Crystal record: CaYCdAg (F-43m)

This crystal was modelled from CaYAuAg (F-43m) by replacing Au by Cd.

Method
We optimised the atoms and lattice with plane-wave r2SCAN in our DFT code, keeping the symmetry. For comparison we relaxed it with the hybrid HSE06 (our DFT code) and PBEsol (our DFT code).

Computing times, on virtual CPUs of a shared AMD EPYC server
Method | k-points | One run
r2SCAN (our DFT code) | 9×9×9 | 37 s on 1 CPU
PBEsol (our DFT code) | 9×9×9 | 26 s on 1 CPU
OFR2 (VASP) | 9×9×9 | not given
TPSS (VASP) | 9×9×9 | not given
HSE06 (our DFT code) | 7×7×7 | 58 s on 4 CPUs
One run is the wall time to compute the 4-atom cell from scratch, at fixed geometry with those k-points, plus any analysis of its bands, orbitals and charges, which differs between methods.

The plasma energy is the unscreened one, from the bands' slopes on the Fermi surface, which was sampled on a fine grid of its own, and not on the k-mesh. It is not the plasmon's energy, which is shifted by transitions between bands. Among metals that have been measured, Drude fits to optical data mostly come within 10% of such values for simple and noble metals. They are up to about 40% lower for transition metals and their compounds, and lower still for strongly correlated ones. The resistivity is only the part that phonons cause in a perfect, ordered crystal, by the Boltzmann equation with harmonic phonons and no thermal expansion. In tests, half of 74 compounds measured 1.1 to 2 times r2SCAN's value, or 1.2 to 2.1 times PBEsol's, in part from their defects. A quarter measured more, carbides often several times as much, and a few about a third less than was computed. HSE06 tends to make a metal's bands too wide and its moments too large, so a GGA is often nearer to measurement.

Structure
The crystal is cubic (F-43m). Its primitive cell in POSCAR format:
CaYCdAg
1.0
0 3.7022 3.7022
3.7022 0 3.7022
3.7022 3.7022 0
Ca Y Ag Cd
1 1 1 1
Direct
0 0 0
0.5 0.5 0.5
0.75 0.75 0.75
0.25 0.25 0.25

Properties
Method | Formation energy (eV/atom) | Volume per atom (Å³) | Resistivity from phonons at 300 K (mean over directions), in μΩ cm | Drude plasma energy (mean over directions), in eV
r2SCAN | −0.329 | 25.37 | 19.9 | 4.90
HSE06 | −0.309 | 26.03 | n/a | n/a
PBEsol | −0.321 | 24.45 | 21.3 | 4.53

It has no band gap in r2SCAN. It has none in HSE06 either.

Stability
At 0 K, r2SCAN finds no imaginary vibration in a supercell of 32 atoms.